Relaxed structures: Hg4SSe2Te

One point defect at a time was put into Hg4SSe2Te: S vacancy; Hg-on-Se antisite; S-on-Hg antisite. The perfect cell has 32 atoms. Its lattice was held, and the atoms relaxed.

Hg4SSe2Te (I-42m), relaxed in vdW-DF3-opt2 (Quantum ESPRESSO):
{"group": "I-42m", "cell": {"a": 6.245, "c": 12.442}, "sites": [["Hg", "8i", 0.2328, 0.2328, 0.3739], ["S", "2b", 0, 0, 0.5], ["Se", "4d", 0, 0.5, 0.25], ["Te", "2a", 0, 0, 0]]}

Hg4SSe2Te (I-42m), relaxed in r2SCAN+D4 (our DFT code):
{"group": "I-42m", "cell": {"a": 6.196, "c": 12.351}, "sites": [["Hg", "8i", 0.2333, 0.2333, 0.3741], ["S", "2b", 0, 0, 0.5], ["Se", "4d", 0, 0.5, 0.25], ["Te", "2a", 0, 0, 0]]}

A neutral S vacancy in Hg4SSe2Te (I-42m), 32-atom cell, relaxed in r2SCAN (our DFT code):
{"group": "I-4m2", "cell": {"a": 8.798, "c": 24.802}, "sites": [["Hg", "8i", 0, 0.1785, 0.4499], ["Hg", "8i", 0, 0.2447, 0.9399], ["Hg", "8i", 0, 0.2615, 0.6879], ["Hg", "8i", 0, 0.2748, 0.1807], ["S", "2a", 0, 0, 0], ["S", "2c", 0, 0.5, 0.25], ["S", "2d", 0, 0.5, 0.75], ["Se", "16j", 0.2411, 0.2416, 0.3797], ["Te", "4e", 0, 0, 0.2432], ["Te", "4f", 0, 0.5, 0.0079]]}

A neutral S vacancy in Hg4SSe2Te (I-42m), 32-atom cell, relaxed in PBEsol (our DFT code):
{"group": "I-4m2", "cell": {"a": 8.723, "c": 24.572}, "sites": [["Hg", "8i", 0, 0.1769, 0.4509], ["Hg", "8i", 0, 0.2448, 0.94], ["Hg", "8i", 0, 0.262, 0.6875], ["Hg", "8i", 0, 0.2748, 0.1807], ["S", "2a", 0, 0, 0], ["S", "2c", 0, 0.5, 0.25], ["S", "2d", 0, 0.5, 0.75], ["Se", "16j", 0.2404, 0.2417, 0.3801], ["Te", "4e", 0, 0, 0.2432], ["Te", "4f", 0, 0.5, 0.0087]]}

A neutral S vacancy in Hg4SSe2Te (I-42m), 32-atom cell, relaxed in vdW-DF3-opt2 (Quantum ESPRESSO):
{"group": "I-4m2", "cell": {"a": 8.832, "c": 24.884}, "sites": [["Hg", "8i", 0, 0.1765, 0.4506], ["Hg", "8i", 0, 0.2455, 0.9402], ["Hg", "8i", 0, 0.2621, 0.6876], ["Hg", "8i", 0, 0.2755, 0.1804], ["S", "2a", 0, 0, 0], ["S", "2c", 0, 0.5, 0.25], ["S", "2d", 0, 0.5, 0.75], ["Se", "16j", 0.2406, 0.2417, 0.38], ["Te", "4e", 0, 0, 0.243], ["Te", "4f", 0, 0.5, 0.0095]]}

A neutral S vacancy in Hg4SSe2Te (I-42m), 32-atom cell, relaxed in r2SCAN+D4 (our DFT code):
{"group": "I-4m2", "cell": {"a": 8.762, "c": 24.702}, "sites": [["Hg", "8i", 0, 0.1774, 0.4507], ["Hg", "8i", 0, 0.2449, 0.9399], ["Hg", "8i", 0, 0.261, 0.688], ["Hg", "8i", 0, 0.2755, 0.1803], ["S", "2a", 0, 0, 0], ["S", "2c", 0, 0.5, 0.25], ["S", "2d", 0, 0.5, 0.75], ["Se", "16j", 0.2402, 0.2412, 0.38], ["Te", "4e", 0, 0, 0.2427], ["Te", "4f", 0, 0.5, 0.0083]]}

A neutral Hg-on-Se antisite in Hg4SSe2Te (I-42m), 32-atom cell, relaxed in r2SCAN (our DFT code):
{"group": "I-4", "cell": {"a": 8.798, "c": 24.802}, "sites": [["Hg", "2d", 0, 0.5, 0.75], ["Hg", "8g", 0.0111, 0.2567, 0.1853], ["Hg", "8g", 0.0121, 0.7483, 0.4397], ["Hg", "8g", 0.0151, 0.7516, 0.9378], ["Hg", "8g", 0.0302, 0.2314, 0.6877], ["S", "8g", 0.2446, 0.2531, 0.1232], ["Se", "2a", 0, 0, 0], ["Se", "2b", 0, 0, 0.5], ["Se", "2c", 0, 0.5, 0.25], ["Se", "4e", 0, 0, 0.246], ["Se", "4f", 0, 0.5, 0.5014], ["Te", "8g", 0.2415, 0.7496, 0.6256]]}

A neutral Hg-on-Se antisite in Hg4SSe2Te (I-42m), 32-atom cell, relaxed in PBEsol (our DFT code):
{"group": "I-4", "cell": {"a": 8.723, "c": 24.572}, "sites": [["Hg", "2d", 0, 0.5, 0.75], ["Hg", "8g", 0.013, 0.2553, 0.186], ["Hg", "8g", 0.014, 0.749, 0.4393], ["Hg", "8g", 0.0183, 0.751, 0.9381], ["Hg", "8g", 0.0238, 0.2323, 0.6866], ["S", "8g", 0.2465, 0.2531, 0.1239], ["Se", "2a", 0, 0, 0], ["Se", "2b", 0, 0, 0.5], ["Se", "2c", 0, 0.5, 0.25], ["Se", "4e", 0, 0, 0.2466], ["Se", "4f", 0, 0.5, 0.501], ["Te", "8g", 0.2452, 0.7485, 0.6247]]}

A neutral Hg-on-Se antisite in Hg4SSe2Te (I-42m), 32-atom cell, relaxed in vdW-DF3-opt2 (Quantum ESPRESSO):
{"group": "I-4", "cell": {"a": 8.832, "c": 24.884}, "sites": [["Hg", "2d", 0, 0.5, 0.75], ["Hg", "8g", 0.0119, 0.2567, 0.1854], ["Hg", "8g", 0.0125, 0.7489, 0.4396], ["Hg", "8g", 0.0171, 0.7511, 0.9382], ["Hg", "8g", 0.0288, 0.23, 0.6871], ["S", "8g", 0.245, 0.2532, 0.1233], ["Se", "2a", 0, 0, 0], ["Se", "2b", 0, 0, 0.5], ["Se", "2c", 0, 0.5, 0.25], ["Se", "4e", 0, 0, 0.2457], ["Se", "4f", 0, 0.5, 0.501], ["Te", "8g", 0.242, 0.7486, 0.6253]]}

A neutral Hg-on-Se antisite in Hg4SSe2Te (I-42m), 32-atom cell, relaxed in r2SCAN+D4 (our DFT code):
{"group": "I-4", "cell": {"a": 8.762, "c": 24.702}, "sites": [["Hg", "2d", 0, 0.5, 0.75], ["Hg", "8g", 0.01, 0.7485, 0.4396], ["Hg", "8g", 0.0109, 0.2575, 0.1848], ["Hg", "8g", 0.0138, 0.7516, 0.9377], ["Hg", "8g", 0.0342, 0.2312, 0.6885], ["S", "8g", 0.2439, 0.2533, 0.1227], ["Se", "2a", 0, 0, 0], ["Se", "2b", 0, 0, 0.5], ["Se", "2c", 0, 0.5, 0.25], ["Se", "4e", 0, 0, 0.2453], ["Se", "4f", 0, 0.5, 0.5012], ["Te", "8g", 0.239, 0.7493, 0.6263]]}
